Relaxed structures: AgNCO

In AgNCO, one Ag atom in 6 was replaced by V or Ga. All runs used one cell of 24 atoms, in which the atoms and the lattice relaxed.

AgNCO (R-3), relaxed in r2SCAN50:
{"group": "R-3", "cell": {"a": 15.578, "c": 5.683}, "sites": [["Ag", "18f", 0.0586, 0.851, 0.0025], ["C", "18f", 0.0519, 0.2124, 0.2768], ["N", "18f", 0.0586, 0.243, 0.4635], ["O", "18f", 0.0572, 0.4568, 0.3283]]}

Ga substituting for Ag in AgNCO (R-3), 1 in 6, relaxed in HSE06:
24
Lattice="0.1559 -0.2994 5.7726 8.3905 4.7147 1.9019 -8.337 4.8118 1.486" pbc="T T T"
C -0.928 3.217 1.159
O 3.34 2.434 1.797
Ag 5.645 3.779 1.956
N -1.053 3.712 2.211
N 2.537 2.514 2.752
O -1.184 4.211 3.309
C -5.055 3.344 3.474
C 1.808 2.602 3.649
Ag 2.353 7.508 3.629
Ag -0.462 6.748 3.7
O 4.659 5.265 4.018
N -4.54 3.397 4.512
C -2.138 7.138 4.966
N 5.083 5.135 5.146
Ag 0.511 2.878 5.245
O -4.002 3.434 5.629
Ag -2.083 1.696 5.739
O 0.996 5.571 5.712
N -2.594 6.756 5.968
C 5.494 5.004 6.235
N 1.107 6.009 6.837
O -3.056 6.385 7.047
Ga -5.141 5.558 7.316
C 1.216 6.432 7.923

Ga substituting for Ag in AgNCO (R-3), 1 in 6, relaxed in PBEsol:
24
Lattice="0.0885 -0.3098 5.7628 7.8441 4.4334 1.798 -7.9202 4.6863 1.5538" pbc="T T T"
C -0.783 2.992 1.256
O 2.986 2.334 1.643
Ag 5.29 3.509 1.755
N -0.958 3.495 2.317
N 2.318 2.393 2.698
O -1.143 3.988 3.413
Ag 2.163 7.36 3.546
C -4.78 3.258 3.551
C 1.708 2.481 3.696
Ag -0.491 6.479 3.732
O 4.265 5.059 3.852
N -4.285 3.277 4.615
C -2.205 6.838 4.882
N 4.68 4.893 4.984
Ag 0.562 2.666 5.363
O 0.795 5.294 5.664
Ag -1.94 1.52 5.78
O -3.774 3.274 5.752
N -2.723 6.482 5.884
C 5.085 4.718 6.086
N 0.896 5.754 6.791
O -3.225 6.149 6.962
Ga -5.284 5.315 7.263
C 0.993 6.191 7.89

Ga substituting for Ag in AgNCO (R-3), 1 in 6, relaxed in r2SCAN50:
24
Lattice="0.1379 -0.2877 5.7529 7.9467 4.4238 1.8758 -8.1419 4.9314 1.5176" pbc="T T T"
C -0.913 3.229 1.31
O 3.091 2.326 1.726
Ag 5.356 3.502 1.845
N -1.072 3.672 2.358
N 2.332 2.448 2.711
C -4.855 3.31 3.509
O -1.234 4.13 3.471
Ag 2.156 7.424 3.519
C 1.661 2.591 3.622
O 4.513 5.069 3.84
Ag -0.62 6.532 3.77
N -4.388 3.34 4.55
N 4.904 4.92 4.979
C -2.335 7.014 5.016
Ag 0.401 2.988 5.265
O 0.702 5.49 5.624
O -3.898 3.339 5.689
Ag -2.103 1.703 5.814
N -2.818 6.701 6.004
C 5.273 4.765 6.057
N 0.804 5.925 6.753
O -3.307 6.408 7.099
Ga -5.25 5.652 7.404
C 0.913 6.331 7.822
